Relaxed structures: MnAl

In MnAl, one Al atom in 16 was replaced by Si, Zn or Ge. All runs used one cell of 32 atoms, in which the atoms and the lattice relaxed.

MnAl (Pm-3m), spin-polarized, relaxed in r2SCAN+rVV10:
{"group": "Pm-3m", "cell": {"a": 3.021}, "sites": [["Al", "1b", 0.5, 0.5, 0.5], ["Mn", "1a", 0, 0, 0]]}

Si substituting for Al in MnAl (Pm-3m), 1 in 16, spin-polarized, relaxed in r2SCAN:
{"group": "Fm-3m", "cell": {"a": 12.082}, "sites": [["Al", "4b", 0, 0, 0.5], ["Al", "8c", 0.25, 0.25, 0.25], ["Al", "24d", 0, 0.25, 0.25], ["Al", "24e", 0, 0, 0.2528], ["Mn", "32f", 0.1223, 0.1223, 0.1223], ["Mn", "32f", 0.1252, 0.1252, 0.3748], ["Si", "4a", 0, 0, 0]]}

Si substituting for Al in MnAl (Pm-3m), 1 in 16, spin-polarized, relaxed in PBEsol:
{"group": "Fm-3m", "cell": {"a": 11.615}, "sites": [["Al", "4b", 0, 0, 0.5], ["Al", "8c", 0.25, 0.25, 0.25], ["Al", "24d", 0, 0.25, 0.25], ["Al", "24e", 0, 0, 0.2528], ["Mn", "32f", 0.1215, 0.1215, 0.1215], ["Mn", "32f", 0.1248, 0.1248, 0.3752], ["Si", "4a", 0, 0, 0]]}

Si substituting for Al in MnAl (Pm-3m), 1 in 16, spin-polarized, relaxed in r2SCAN+rVV10:
{"group": "Fm-3m", "cell": {"a": 12.044}, "sites": [["Al", "4b", 0, 0, 0.5], ["Al", "8c", 0.25, 0.25, 0.25], ["Al", "24d", 0, 0.25, 0.25], ["Al", "24e", 0, 0, 0.2527], ["Mn", "32f", 0.1223, 0.1223, 0.1223], ["Mn", "32f", 0.1252, 0.1252, 0.3748], ["Si", "4a", 0, 0, 0]]}

Zn substituting for Al in MnAl (Pm-3m), 1 in 16, spin-polarized, relaxed in r2SCAN:
{"group": "Fm-3m", "cell": {"a": 12.124}, "sites": [["Al", "4b", 0, 0, 0.5], ["Al", "8c", 0.25, 0.25, 0.25], ["Al", "24d", 0, 0.25, 0.25], ["Al", "24e", 0, 0, 0.2501], ["Mn", "32f", 0.1249, 0.1249, 0.3751], ["Mn", "32f", 0.1251, 0.1251, 0.1251], ["Zn", "4a", 0, 0, 0]]}

Zn substituting for Al in MnAl (Pm-3m), 1 in 16, spin-polarized, relaxed in PBEsol:
{"group": "Fm-3m", "cell": {"a": 11.657}, "sites": [["Al", "4b", 0, 0, 0.5], ["Al", "8c", 0.25, 0.25, 0.25], ["Al", "24d", 0, 0.25, 0.25], ["Al", "24e", 0, 0, 0.2515], ["Mn", "32f", 0.1247, 0.1247, 0.1247], ["Mn", "32f", 0.1252, 0.1252, 0.3748], ["Zn", "4a", 0, 0, 0]]}

Zn substituting for Al in MnAl (Pm-3m), 1 in 16, spin-polarized, relaxed in r2SCAN+rVV10:
{"group": "Fm-3m", "cell": {"a": 12.085}, "sites": [["Al", "4b", 0, 0, 0.5], ["Al", "8c", 0.25, 0.25, 0.25], ["Al", "24d", 0, 0.25, 0.25], ["Al", "24e", 0, 0, 0.2501], ["Mn", "32f", 0.1249, 0.1249, 0.3751], ["Mn", "32f", 0.1251, 0.1251, 0.1251], ["Zn", "4a", 0, 0, 0]]}

Ge substituting for Al in MnAl (Pm-3m), 1 in 16, spin-polarized, relaxed in r2SCAN:
{"group": "Fm-3m", "cell": {"a": 12.125}, "sites": [["Al", "4b", 0, 0, 0.5], ["Al", "8c", 0.25, 0.25, 0.25], ["Al", "24d", 0, 0.25, 0.25], ["Al", "24e", 0, 0, 0.2537], ["Ge", "4a", 0, 0, 0], ["Mn", "32f", 0.1241, 0.1241, 0.1241], ["Mn", "32f", 0.1253, 0.1253, 0.3747]]}

Ge substituting for Al in MnAl (Pm-3m), 1 in 16, spin-polarized, relaxed in PBEsol:
{"group": "Fm-3m", "cell": {"a": 11.639}, "sites": [["Al", "4b", 0, 0, 0.5], ["Al", "8c", 0.25, 0.25, 0.25], ["Al", "24d", 0, 0.25, 0.25], ["Al", "24e", 0, 0, 0.2537], ["Ge", "4a", 0, 0, 0], ["Mn", "32f", 0.1227, 0.1227, 0.1227], ["Mn", "32f", 0.1251, 0.1251, 0.3749]]}

Ge substituting for Al in MnAl (Pm-3m), 1 in 16, spin-polarized, relaxed in r2SCAN+rVV10:
{"group": "Fm-3m", "cell": {"a": 12.085}, "sites": [["Al", "4b", 0, 0, 0.5], ["Al", "8c", 0.25, 0.25, 0.25], ["Al", "24d", 0, 0.25, 0.25], ["Al", "24e", 0, 0, 0.2536], ["Ge", "4a", 0, 0, 0], ["Mn", "32f", 0.124, 0.124, 0.124], ["Mn", "32f", 0.1253, 0.1253, 0.3747]]}
